Relaxed structures: Ni4CuIn

In Ni4CuIn, one Ni atom in 16 was replaced by Zn or Ag. All runs used one cell of 24 atoms, in which the atoms and the lattice relaxed.

Ni4CuIn (F-43m), not the ground state, relaxed in HSE06 (doubtful):
{"group": "F-43m", "cell": {"a": 6.682}, "sites": [["Cu", "4a", 0, 0, 0], ["In", "4c", 0.25, 0.25, 0.25], ["Ni", "16e", 0.1253, 0.1253, 0.6253]]}

Ni4CuIn (F-43m), not the ground state, relaxed in HSEsol (doubtful):
{"group": "F-43m", "cell": {"a": 6.604}, "sites": [["Cu", "4a", 0, 0, 0], ["In", "4c", 0.25, 0.25, 0.25], ["Ni", "16e", 0.1253, 0.1253, 0.6253]]}

Zn substituting for Ni in Ni4CuIn (F-43m), 1 in 16, not the ground state, relaxed in r2SCAN (doubtful):
{"group": "R3m", "cell": {"a": 9.486, "c": 11.528}, "sites": [["Cu", "3a", 0, 0, 0.0015], ["Cu", "9b", 0.0076, 0.5038, 0.0001], ["In", "3a", 0, 0, 0.2499], ["In", "9b", 0.1705, 0.3411, 0.5819], ["Ni", "9b", 0.084, 0.1679, 0.7917], ["Ni", "9b", 0.1678, 0.3356, 0.9587], ["Ni", "9b", 0.1684, 0.0842, 0.4594], ["Ni", "18c", 0.0008, 0.2498, 0.1244], ["Zn", "3a", 0, 0, 0.6267]]}

Zn substituting for Ni in Ni4CuIn (F-43m), 1 in 16, not the ground state, relaxed in PBEsol (doubtful):
{"group": "R3m", "cell": {"a": 9.46, "c": 11.487}, "sites": [["Cu", "3a", 0, 0, 0.0015], ["Cu", "9b", 0.0076, 0.5038, 0], ["In", "3a", 0, 0, 0.2498], ["In", "9b", 0.1705, 0.3411, 0.5819], ["Ni", "9b", 0.0839, 0.1678, 0.7919], ["Ni", "9b", 0.1679, 0.3358, 0.9587], ["Ni", "9b", 0.1683, 0.0842, 0.4595], ["Ni", "18c", 0.0008, 0.2498, 0.1243], ["Zn", "3a", 0, 0, 0.6268]]}

Zn substituting for Ni in Ni4CuIn (F-43m), 1 in 16, not the ground state, relaxed in HSE06 (doubtful):
{"group": "R3m", "cell": {"a": 9.508, "c": 11.6}, "sites": [["Cu", "3a", 0, 0, 0.0029], ["Cu", "9b", 0.0073, 0.5037, 0.0007], ["In", "3a", 0, 0, 0.2513], ["In", "9b", 0.1719, 0.3438, 0.5811], ["Ni", "9b", 0.0845, 0.169, 0.7895], ["Ni", "9b", 0.1679, 0.3357, 0.9585], ["Ni", "9b", 0.1687, 0.0843, 0.4611], ["Ni", "18c", 0.0007, 0.2496, 0.1244], ["Zn", "3a", 0, 0, 0.6265]]}

Zn substituting for Ni in Ni4CuIn (F-43m), 1 in 16, not the ground state, relaxed in HSEsol (doubtful):
{"group": "R3m", "cell": {"a": 9.398, "c": 11.455}, "sites": [["Cu", "3a", 0, 0, 0.0026], ["Cu", "9b", 0.0072, 0.5036, 0.0006], ["In", "3a", 0, 0, 0.2513], ["In", "9b", 0.1717, 0.3434, 0.5812], ["Ni", "9b", 0.0845, 0.169, 0.7898], ["Ni", "9b", 0.168, 0.336, 0.9585], ["Ni", "9b", 0.1687, 0.0844, 0.4612], ["Ni", "18c", 0.0007, 0.2496, 0.1243], ["Zn", "3a", 0, 0, 0.6267]]}

Ag substituting for Ni in Ni4CuIn (F-43m), 1 in 16, not the ground state, relaxed in r2SCAN (doubtful):
{"group": "R3m", "cell": {"a": 9.462, "c": 11.788}, "sites": [["Ag", "3a", 0, 0, 0.627], ["Cu", "3a", 0, 0, 0.0034], ["Cu", "9b", 0.0116, 0.5058, 0.0016], ["In", "3a", 0, 0, 0.244], ["In", "9b", 0.1694, 0.3388, 0.584], ["Ni", "9b", 0.0836, 0.1673, 0.8013], ["Ni", "9b", 0.1674, 0.0837, 0.45], ["Ni", "9b", 0.1681, 0.3362, 0.9581], ["Ni", "18c", 0.0007, 0.2514, 0.1234]]}

Ag substituting for Ni in Ni4CuIn (F-43m), 1 in 16, not the ground state, relaxed in PBEsol (doubtful):
{"group": "R3m", "cell": {"a": 9.43, "c": 11.749}, "sites": [["Ag", "3a", 0, 0, 0.6269], ["Cu", "3a", 0, 0, 0.0033], ["Cu", "9b", 0.0106, 0.5053, 0.0014], ["In", "3a", 0, 0, 0.2444], ["In", "9b", 0.1693, 0.3385, 0.584], ["Ni", "9b", 0.0836, 0.1672, 0.801], ["Ni", "9b", 0.1674, 0.0837, 0.4504], ["Ni", "9b", 0.1681, 0.3362, 0.9581], ["Ni", "18c", 0.0007, 0.2513, 0.1234]]}

Ag substituting for Ni in Ni4CuIn (F-43m), 1 in 16, not the ground state, relaxed in HSE06 (doubtful):
{"group": "R3m", "cell": {"a": 9.496, "c": 11.815}, "sites": [["Ag", "3a", 0, 0, 0.6271], ["Cu", "3a", 0, 0, 0.0042], ["Cu", "9b", 0.0094, 0.5047, 0.0012], ["In", "3a", 0, 0, 0.2449], ["In", "9b", 0.1701, 0.3401, 0.5833], ["Ni", "9b", 0.0839, 0.1677, 0.8015], ["Ni", "9b", 0.1673, 0.0836, 0.4504], ["Ni", "9b", 0.1684, 0.3368, 0.958], ["Ni", "18c", 0.0005, 0.2509, 0.1234]]}

Ag substituting for Ni in Ni4CuIn (F-43m), 1 in 16, not the ground state, relaxed in HSEsol (doubtful):
{"group": "R3m", "cell": {"a": 9.382, "c": 11.674}, "sites": [["Ag", "3a", 0, 0, 0.6268], ["Cu", "3a", 0, 0, 0.0041], ["Cu", "9b", 0.0089, 0.5045, 0.0012], ["In", "3a", 0, 0, 0.245], ["In", "9b", 0.17, 0.3399, 0.5835], ["Ni", "9b", 0.0838, 0.1677, 0.801], ["Ni", "9b", 0.1674, 0.0837, 0.4503], ["Ni", "9b", 0.1681, 0.3361, 0.9581], ["Ni", "18c", 0.0006, 0.2509, 0.1236]]}
